Relaxed structures from a DFT study of Hf on Zn's site in ZnO (P63mc)

They can include metastable forms, forms that only their symmetry keeps from distorting, and reference structures, such as a clean host or a free molecule. Many lattices were held, and may come from another functional.

A supercell with the defect (1 Hf, 36 O and 35 Zn atoms, charge +2), relaxed in r2SCAN:
72
Lattice="9.7223 0 0 4.8612 8.4198 0 0 0 10.4402" pbc="T T T"
Zn 3.326 1.895 0.021
Zn 6.404 1.896 0.02
Zn 8.048 4.741 0.021
Zn 11.405 4.74 0.021
Zn 6.508 7.407 0.02
Zn 12.945 7.407 0.021
Zn 9.726 7.488 0.011
O 9.719 1.867 1.914
O 3.223 1.866 1.978
O 6.492 1.866 1.977
O 4.858 4.675 1.959
O 8.108 4.663 1.977
O 11.33 4.662 1.978
O 6.473 7.494 1.977
O 9.719 7.482 1.977
O 12.965 7.494 1.978
Zn 4.857 0.928 2.618
Zn 3.248 3.745 2.618
Zn 6.466 3.745 2.618
Zn 4.857 6.532 2.619
Zn 8.103 6.547 2.617
Zn 11.334 6.546 2.618
Zn 1.672 0.899 2.691
Zn 8.04 0.898 2.691
Zn 9.718 3.8 2.691
O 1.609 0.946 4.636
O 4.863 0.938 4.584
O 8.118 0.945 4.636
O 3.246 3.746 4.585
O 6.481 3.746 4.584
O 9.725 3.727 4.636
O 4.864 6.548 4.585
O 8.104 6.55 4.584
O 11.346 6.55 4.584
Zn 3.262 1.887 5.215
Zn 6.466 1.888 5.215
Zn 4.865 4.681 5.219
Zn 8.085 4.69 5.215
Zn 11.366 4.689 5.215
Zn 6.483 7.464 5.215
Zn 9.726 7.487 5.206
Zn 12.969 7.464 5.215
Zn 9.725 1.872 5.292
O 3.249 1.879 7.201
O 6.467 1.88 7.201
O 4.858 4.676 7.201
O 8.085 4.681 7.2
O 11.353 4.681 7.201
O 6.477 7.467 7.201
O 9.72 7.483 7.185
O 12.963 7.467 7.201
O 9.719 1.868 7.339
Zn 1.671 0.901 7.73
Zn 8.042 0.901 7.729
Zn 9.718 3.802 7.728
Zn 4.857 0.922 7.803
Zn 3.247 3.746 7.819
Zn 6.468 3.746 7.819
Zn 4.858 6.534 7.819
Zn 8.109 6.552 7.803
Zn 11.33 6.552 7.804
O 1.628 0.935 9.815
O 4.864 0.923 9.79
O 8.1 0.935 9.815
O 3.231 3.738 9.809
O 6.497 3.738 9.808
O 9.725 3.75 9.814
O 4.864 6.566 9.808
O 8.118 6.559 9.79
O 11.332 6.559 9.79
Hf 9.726 1.874 10.387
Zn 4.865 4.681 10.427

A supercell with the defect (1 Hf, 96 O and 95 Zn atoms, charge +2), relaxed in r2SCAN:
192
Lattice="12.9631 0 0 6.4815 11.2264 0 0 0 15.6603" pbc="T T T"
Zn 3.344 1.893 0.017
Zn 9.62 1.892 0.017
Zn 11.275 4.755 0.017
Zn 14.654 4.755 0.017
Zn 12.964 7.502 0.002
Zn 8.136 10.191 0.017
Zn 17.791 10.191 0.017
Zn 11.359 10.282 0.002
Zn 14.569 10.282 0.001
O 12.962 1.87 1.887
O 3.227 1.872 1.974
O 6.481 1.87 1.97
O 9.735 1.872 1.974
O 4.856 4.674 1.967
O 8.106 4.674 1.967
O 11.348 4.665 1.974
O 14.577 4.665 1.974
O 6.481 7.49 1.967
O 9.722 7.484 1.97
O 12.963 7.478 1.976
O 16.203 7.483 1.97
O 8.094 10.301 1.974
O 11.337 10.293 1.976
O 14.588 10.293 1.976
O 17.831 10.301 1.974
Zn 4.871 0.932 2.622
Zn 8.09 0.932 2.622
Zn 3.251 3.748 2.633
Zn 6.481 3.744 2.607
Zn 9.71 3.748 2.633
Zn 4.864 6.546 2.607
Zn 8.098 6.546 2.607
Zn 11.338 6.558 2.622
Zn 14.586 6.558 2.622
Zn 6.48 9.342 2.633
Zn 9.729 9.346 2.622
Zn 16.195 9.346 2.623
Zn 12.962 9.354 2.61
Zn 1.68 0.9 2.677
Zn 11.28 0.899 2.679
Zn 12.962 3.811 2.677
O 1.608 0.944 4.611
O 4.854 0.94 4.59
O 8.111 0.94 4.59
O 11.356 0.944 4.612
O 3.235 3.739 4.598
O 6.482 3.743 4.58
O 9.729 3.739 4.598
O 12.963 3.729 4.612
O 4.862 6.55 4.58
O 8.102 6.55 4.58
O 11.343 6.541 4.59
O 14.584 6.541 4.591
O 6.482 9.364 4.598
O 9.715 9.361 4.591
O 12.964 9.356 4.583
O 16.212 9.361 4.591
Zn 6.482 1.875 5.219
Zn 4.866 4.681 5.219
Zn 8.099 4.681 5.219
Zn 6.482 7.482 5.219
Zn 9.721 7.484 5.22
Zn 12.964 7.486 5.22
Zn 16.207 7.484 5.22
Zn 11.345 10.291 5.22
Zn 14.583 10.291 5.22
Zn 3.246 1.875 5.251
Zn 9.718 1.876 5.252
Zn 12.964 1.873 5.29
Zn 11.338 4.681 5.252
Zn 14.589 4.681 5.252
Zn 8.102 10.287 5.252
Zn 17.826 10.287 5.252
O 3.231 1.867 7.224
O 6.481 1.872 7.195
O 9.731 1.867 7.224
O 4.859 4.677 7.195
O 8.102 4.677 7.195
O 11.35 4.672 7.225
O 14.574 4.672 7.225
O 6.481 7.486 7.195
O 9.721 7.484 7.195
O 12.962 7.483 7.195
O 16.203 7.484 7.195
O 8.1 10.301 7.225
O 11.341 10.291 7.195
O 14.583 10.291 7.195
O 17.825 10.301 7.225
O 12.962 1.871 7.256
Zn 4.865 0.932 7.824
Zn 8.096 0.933 7.824
Zn 3.246 3.745 7.832
Zn 6.48 3.743 7.821
Zn 9.715 3.746 7.832
Zn 4.861 6.548 7.822
Zn 8.1 6.548 7.822
Zn 11.341 6.555 7.825
Zn 14.582 6.555 7.824
Zn 6.481 9.348 7.833
Zn 9.727 9.352 7.824
Zn 12.962 9.355 7.818
Zn 16.198 9.352 7.824
Zn 1.621 0.934 7.88
Zn 11.34 0.935 7.88
Zn 12.962 3.744 7.88
O 4.865 0.934 9.806
O 8.1 0.934 9.806
O 3.247 3.746 9.815
O 6.482 3.744 9.803
O 9.717 3.746 9.816
O 4.862 6.549 9.803
O 8.102 6.549 9.803
O 11.344 6.553 9.807
O 14.583 6.553 9.807
O 6.482 9.35 9.816
O 9.727 9.355 9.807
O 12.964 9.356 9.799
O 16.201 9.355 9.807
O 1.614 0.939 9.877
O 11.349 0.94 9.877
O 12.963 3.735 9.877
Zn 3.265 1.881 10.425
Zn 6.482 1.876 10.42
Zn 9.699 1.881 10.425
Zn 4.871 4.684 10.429
Zn 8.094 4.684 10.429
Zn 11.323 4.694 10.426
Zn 14.604 4.694 10.425
Zn 6.482 7.474 10.429
Zn 9.72 7.483 10.421
Zn 12.964 7.491 10.421
Zn 16.208 7.483 10.421
Zn 8.107 10.266 10.426
Zn 11.349 10.289 10.421
Zn 14.579 10.289 10.42
Zn 17.821 10.266 10.425
Zn 12.963 1.871 10.488
O 3.261 1.881 12.424
O 6.481 1.878 12.406
O 9.7 1.881 12.424
O 4.866 4.68 12.415
O 8.097 4.68 12.416
O 11.323 4.689 12.425
O 14.602 4.689 12.424
O 6.481 7.477 12.416
O 9.716 7.48 12.407
O 12.963 7.485 12.407
O 16.209 7.48 12.406
O 8.103 10.267 12.425
O 11.344 10.289 12.407
O 14.581 10.289 12.407
O 17.822 10.266 12.425
O 12.962 1.869 12.577
Zn 1.683 0.898 12.933
Zn 11.277 0.897 12.933
Zn 12.963 3.813 12.933
Zn 4.884 0.925 13.025
Zn 8.078 0.925 13.025
Zn 6.481 3.743 13.034
Zn 3.26 3.752 13.036
Zn 9.702 3.753 13.037
Zn 4.861 6.548 13.035
Zn 8.101 6.548 13.035
Zn 11.34 6.572 13.025
Zn 14.586 6.572 13.025
Zn 6.481 9.332 13.036
Zn 9.742 9.34 13.026
Zn 16.183 9.339 13.025
Zn 12.963 9.354 13.03
O 1.632 0.93 15.032
O 4.873 0.92 15.012
O 8.091 0.92 15.012
O 11.331 0.929 15.032
O 3.229 3.735 15.028
O 6.482 3.737 15.021
O 9.736 3.734 15.028
O 12.965 3.753 15.032
O 4.858 6.552 15.021
O 8.107 6.551 15.021
O 11.351 6.566 15.012
O 14.577 6.566 15.012
O 6.482 9.371 15.028
O 9.742 9.352 15.012
O 12.964 9.355 15.014
O 16.185 9.352 15.012
Hf 12.963 1.87 15.58
Zn 6.482 1.871 15.654
Zn 4.875 4.685 15.651
Zn 8.091 4.685 15.651
Zn 6.483 7.471 15.651
Zn 9.723 7.484 15.655
Zn 16.205 7.483 15.655

A supercell with the defect (1 Hf, 36 O and 35 Zn atoms, charge +2), relaxed in HSE06 with r2SCAN's correction to the forces for the k-mesh:
72
Lattice="9.7644 0 0 4.8822 8.4562 0 0 0 10.4873" pbc="T T T"
Zn 3.341 1.905 0.019
Zn 6.432 1.905 0.02
Zn 8.08 4.759 0.019
Zn 11.457 4.76 0.019
Zn 6.533 7.438 0.019
Zn 13.002 7.438 0.02
Zn 9.767 7.519 0.009
O 9.762 1.877 1.917
O 3.24 1.876 1.986
O 6.52 1.876 1.986
O 4.88 4.696 1.97
O 8.143 4.686 1.986
O 11.382 4.686 1.986
O 6.502 7.527 1.986
O 9.762 7.515 1.986
O 13.022 7.526 1.986
Zn 4.879 0.931 2.631
Zn 3.263 3.763 2.632
Zn 6.496 3.762 2.631
Zn 4.879 6.562 2.632
Zn 8.139 6.577 2.63
Zn 11.384 6.578 2.631
Zn 1.686 0.902 2.696
Zn 8.073 0.902 2.697
Zn 9.762 3.826 2.696
O 4.883 0.941 4.606
O 9.766 3.744 4.65
O 3.258 3.76 4.608
O 6.509 3.76 4.608
O 4.883 6.576 4.608
O 8.137 6.577 4.606
O 11.393 6.577 4.606
O 1.616 0.947 4.65
O 8.15 0.947 4.65
Zn 3.274 1.893 5.239
Zn 6.494 1.893 5.239
Zn 4.884 4.7 5.243
Zn 8.12 4.707 5.239
Zn 11.413 4.708 5.239
Zn 6.509 7.497 5.239
Zn 9.765 7.518 5.231
Zn 13.023 7.497 5.239
Zn 9.766 1.88 5.299
O 3.261 1.885 7.235
O 6.498 1.884 7.235
O 4.88 4.696 7.236
O 8.124 4.7 7.235
O 11.4 4.7 7.235
O 6.505 7.504 7.236
O 9.762 7.515 7.221
O 13.018 7.504 7.236
O 9.762 1.878 7.357
Zn 1.674 0.909 7.765
Zn 4.879 0.927 7.838
Zn 8.085 0.909 7.764
Zn 9.761 3.813 7.764
Zn 8.143 6.58 7.839
Zn 11.379 6.58 7.839
Zn 3.261 3.762 7.852
Zn 6.497 3.761 7.852
Zn 4.879 6.564 7.853
O 4.885 0.928 9.838
O 8.15 6.585 9.838
O 11.383 6.586 9.838
O 1.622 0.946 9.867
O 8.148 0.947 9.867
O 3.245 3.754 9.853
O 6.524 3.753 9.854
O 9.767 3.751 9.867
O 4.884 6.593 9.854
Hf 9.768 1.882 10.443
Zn 4.885 4.701 10.476

A supercell with the defect (1 Hf, 36 O and 35 Zn atoms, charge +2), relaxed in PBEsol with r2SCAN's correction to the forces for the k-mesh:
72
Lattice="9.708 0 0 4.854 8.4074 0 0 0 10.449" pbc="T T T"
Zn 3.322 1.896 0.022
Zn 6.396 1.895 0.022
Zn 8.035 4.733 0.022
Zn 11.392 4.734 0.022
Zn 6.498 7.396 0.021
Zn 12.928 7.396 0.022
Zn 9.713 7.477 0.014
O 9.704 1.866 1.924
O 3.219 1.865 1.978
O 6.482 1.865 1.978
O 4.851 4.668 1.96
O 8.094 4.657 1.978
O 11.315 4.657 1.978
O 6.463 7.483 1.977
O 9.704 7.47 1.977
O 12.946 7.483 1.978
Zn 4.85 0.926 2.621
Zn 3.243 3.74 2.624
Zn 6.456 3.74 2.624
Zn 4.85 6.523 2.623
Zn 8.09 6.538 2.622
Zn 11.318 6.538 2.622
Zn 1.67 0.898 2.69
Zn 8.03 0.898 2.692
Zn 9.704 3.798 2.691
O 1.607 0.944 4.634
O 4.856 0.937 4.586
O 8.106 0.944 4.635
O 3.24 3.74 4.588
O 6.473 3.74 4.588
O 9.711 3.722 4.634
O 4.856 6.539 4.588
O 8.091 6.54 4.587
O 11.329 6.54 4.587
Zn 3.255 1.883 5.221
Zn 6.458 1.883 5.221
Zn 4.858 4.674 5.224
Zn 8.075 4.681 5.222
Zn 11.347 4.681 5.221
Zn 6.473 7.456 5.222
Zn 9.711 7.476 5.212
Zn 12.949 7.455 5.221
Zn 9.712 1.87 5.295
O 3.242 1.874 7.205
O 6.457 1.874 7.205
O 4.85 4.668 7.203
O 8.073 4.672 7.206
O 11.335 4.673 7.205
O 6.466 7.457 7.206
O 9.704 7.471 7.189
O 12.943 7.457 7.205
O 9.704 1.865 7.334
Zn 1.665 0.9 7.744
Zn 8.033 0.9 7.742
Zn 9.703 3.793 7.744
Zn 4.849 0.919 7.811
Zn 3.241 3.739 7.824
Zn 6.457 3.739 7.825
Zn 4.849 6.524 7.825
Zn 8.095 6.541 7.811
Zn 11.312 6.541 7.811
O 1.627 0.935 9.823
O 4.858 0.922 9.796
O 8.087 0.934 9.823
O 3.229 3.733 9.811
O 6.487 3.733 9.812
O 9.713 3.746 9.823
O 8.107 6.55 9.796
O 11.317 6.55 9.796
O 4.858 6.555 9.813
Hf 9.712 1.872 10.406
Zn 4.859 4.675 10.44
